Relaxed structures: SrPbZr2O6

Biaxial strain was applied to SrPbZr2O6 in the (001) plane. Positive strain is tensile. The atoms and the rest of the lattice relaxed, so that the only stress is the imposed one.

SrPbZr2O6 (I-42m), -3% biaxial strain in the (001) plane, relaxed in PBEsol:
{"group": "I-42m", "cell": {"a": 5.58, "c": 8.515}, "sites": [["O", "4c", 0, 0.5, 0], ["O", "8i", 0.1816, 0.1816, 0.2438], ["Pb", "2b", 0, 0, 0.5], ["Sr", "2a", 0, 0, 0], ["Zr", "4d", 0, 0.5, 0.25]]}

SrPbZr2O6 (I-42m), -1.5% biaxial strain in the (001) plane, relaxed in PBEsol:
{"group": "I-42m", "cell": {"a": 5.667, "c": 8.427}, "sites": [["O", "4c", 0, 0.5, 0], ["O", "8i", 0.1866, 0.1866, 0.2452], ["Pb", "2b", 0, 0, 0.5], ["Sr", "2a", 0, 0, 0], ["Zr", "4d", 0, 0.5, 0.25]]}

SrPbZr2O6 (I-42m), +1.5% biaxial strain in the (001) plane, relaxed in PBEsol:
{"group": "I-42m", "cell": {"a": 5.839, "c": 8.275}, "sites": [["O", "4c", 0, 0.5, 0], ["O", "8i", 0.196, 0.196, 0.2471], ["Pb", "2b", 0, 0, 0.5], ["Sr", "2a", 0, 0, 0], ["Zr", "4d", 0, 0.5, 0.25]]}

SrPbZr2O6 (I-42m), +3% biaxial strain in the (001) plane, relaxed in PBEsol:
{"group": "I-42m", "cell": {"a": 5.926, "c": 8.212}, "sites": [["O", "4c", 0, 0.5, 0], ["O", "8i", 0.2, 0.2, 0.2478], ["Pb", "2b", 0, 0, 0.5], ["Sr", "2a", 0, 0, 0], ["Zr", "4d", 0, 0.5, 0.25]]}

SrPbZr2O6 (I-42m), +3% biaxial strain in the (001) plane, other dimensions held, relaxed in PBEsol:
{"group": "I-42m", "cell": {"a": 5.926, "c": 8.347}, "sites": [["O", "4c", 0, 0.5, 0], ["O", "8i", 0.1998, 0.1998, 0.2478], ["Pb", "2b", 0, 0, 0.5], ["Sr", "2a", 0, 0, 0], ["Zr", "4d", 0, 0.5, 0.25]]}
